Computed properties of CaPb2O5 (C2/c)

CaPb2O5 was derived from CaGe2O5 (C2/c) by replacing Ge by Pb.

HSE06: hybrid DFT (VASP), gave the structure
r2SCAN: meta-GGA DFT (VASP), relaxed for itself

Computing times, on virtual CPUs of a shared Intel Xeon server
Method | k-points | One run
HSE06 (VASP) | 3×3×3 | 17 min on 16 CPUs
r2SCAN (VASP) | 5×5×4 | 7.1 min on 4 CPUs
mBJ (VASP) | 5×5×4 | 6.5 min on 2 CPUs
M06 (VASP) | 3×3×2 | 7.6 min on 16 CPUs
One run is the wall time to compute the 16-atom cell from scratch, at fixed geometry with those k-points, plus any analysis of its bands, orbitals and charges, which differs between methods. Semilocal runs correct the energies, forces and stresses of HSE06 (VASP) for a coarse k-mesh, and a single run's time leaves them out.

A machine-learned potential finds that this structure, once disturbed, distorts and gains at least 77 meV per atom. Spin-orbit coupling is left out of the properties listed below, though the crystal holds Pb. The HSE06 k-mesh is coarse, which can put its gap about 0.05 eV off.

The crystal is monoclinic (C2/c). Its primitive cell in fractional coordinates:
a, b, c = 6.091, 6.091, 7.714 Å; α, β, γ = 103.87°, 103.87°, 108.09°
O 0.9136 0.0864 0.75
O 0.0864 0.9136 0.25
O 0.9071 0.3229 0.0995
O 0.0929 0.6771 0.9005
O 0.6771 0.0929 0.4005
O 0.3229 0.9071 0.5995
O 0.714 0.6487 0.4346
O 0.286 0.3513 0.5654
O 0.3513 0.286 0.0654
O 0.6487 0.714 0.9346
Ca 0.6799 0.3201 0.75
Ca 0.3201 0.6799 0.25
Pb 0 0 0.5
Pb 0 0 0
Pb 0.326 0.674 0.75
Pb 0.674 0.326 0.25

At 0 K, the machine-learned potential SevenNet-l3i5 finds a vibration that is very soft or unstable.

Band gap (eV): HSE06 gives 1.65, r2SCAN gives 0.80
Formation energy (eV/atom): HSE06 gives −1.320, r2SCAN gives −1.506
Volume per atom (Å³): HSE06 gives 15.52, r2SCAN gives 15.49
Harmonic-mean electron mass (m_e): r2SCAN gives 0.244

In HSE06 the gap is nearly direct; the valence edge is mainly O p; the conduction edge is mainly O p and Pb s. M06 typically makes a semiconductor's gap 0.5 eV too wide. The hybrid M06 in the program VASP disagrees on the band gap, giving 2.48 eV. AK13 in the program VASP disagrees on the harmonic-mean electron mass, giving 0.362 m_e.